Relaxed structures: TaNb2MoAl12

The amount of Ge in TaNb2MoAl12 was varied, by putting it in place of one Al atom (site 6 of 6) in cells of 32 and 16 atoms. In each cell the atoms and the lattice relaxed.

Ge substituting for Al (site 6 of 6) in TaNb2MoAl12 (Pmmm), 4.17% Ge, relaxed in r2SCAN (VASP):
{"group": "Fmm2", "cell": {"a": 7.676, "b": 15.231, "c": 16.933}, "sites": [["Al", "4a", 0, 0, 0.1236], ["Al", "4a", 0, 0, 0.3768], ["Al", "4a", 0, 0, 0.8764], ["Al", "8b", 0.25, 0.25, 0.2497], ["Al", "8c", 0, 0.1273, 0], ["Al", "8c", 0, 0.1298, 0.4972], ["Al", "8c", 0, 0.2497, 0.6242], ["Al", "8c", 0, 0.2498, 0.8752], ["Al", "8d", 0.2471, 0, 0.2536], ["Al", "16e", 0.249, 0.1259, 0.1238], ["Al", "16e", 0.249, 0.1259, 0.8762], ["Ge", "4a", 0, 0, 0.6236], ["Mo", "8b", 0.25, 0.25, 0.0001], ["Nb", "8c", 0, 0.1246, 0.7491], ["Nb", "8c", 0, 0.1257, 0.2498], ["Ta", "8d", 0.2476, 0, 0.5007]]}

Ge substituting for Al (site 6 of 6) in TaNb2MoAl12 (Pmmm), 4.17% Ge, relaxed in PBEsol (VASP):
{"group": "Fmm2", "cell": {"a": 7.672, "b": 15.201, "c": 16.925}, "sites": [["Al", "4a", 0, 0, 0.1234], ["Al", "4a", 0, 0, 0.3764], ["Al", "4a", 0, 0, 0.6237], ["Al", "8b", 0.25, 0.25, 0.2502], ["Al", "8c", 0, 0.1276, 0.5], ["Al", "8c", 0, 0.1301, 0.0023], ["Al", "8c", 0, 0.2497, 0.8758], ["Al", "8c", 0, 0.2498, 0.6247], ["Al", "8d", 0.2472, 0, 0.2471], ["Al", "16e", 0.249, 0.126, 0.3761], ["Al", "16e", 0.2492, 0.1259, 0.6238], ["Ge", "4a", 0, 0, 0.8762], ["Mo", "8b", 0.25, 0.25, 0.4999], ["Nb", "8c", 0, 0.1246, 0.7509], ["Nb", "8c", 0, 0.1257, 0.2502], ["Ta", "8d", 0.2473, 0, 0.9993]]}

Ge substituting for Al (site 6 of 6) in TaNb2MoAl12 (Pmmm), 8.33% Ge, relaxed in r2SCAN (VASP):
16
Lattice="3.8463 0 0 0 7.6011 0 0 0 8.4632" pbc="T T T"
Al 1.923 1.823 0.045
Al 1.923 5.778 0.045
Al 1.923 0 2.117
Al 0 1.878 2.093
Al 1.923 3.801 2.083
Al 0 5.723 2.093
Al 0 3.801 4.106
Al 0 0 4.241
Nb 1.923 1.913 4.251
Nb 1.923 5.688 4.251
Al 1.923 0 6.365
Al 0 1.876 6.368
Ge 1.923 3.801 6.377
Al 0 5.726 6.368
Ta 0 3.801 8.442
Mo 0 0 8.461

Ge substituting for Al (site 6 of 6) in TaNb2MoAl12 (Pmmm), 8.33% Ge, relaxed in PBEsol (VASP):
16
Lattice="3.8429 0 0 0 7.5897 0 0 0 8.4571" pbc="T T T"
Al 1.921 1.82 0.038
Al 1.921 5.769 0.038
Al 1.921 0 2.114
Al 0 1.878 2.093
Al 1.921 3.795 2.084
Al 0 5.712 2.093
Al 0 3.795 4.127
Al 0 0 4.234
Nb 1.921 1.912 4.248
Nb 1.921 5.678 4.248
Al 1.921 0 6.359
Al 0 1.874 6.362
Ge 1.921 3.795 6.37
Al 0 5.716 6.362
Ta 0 3.795 8.434
Mo 0 0 8.454
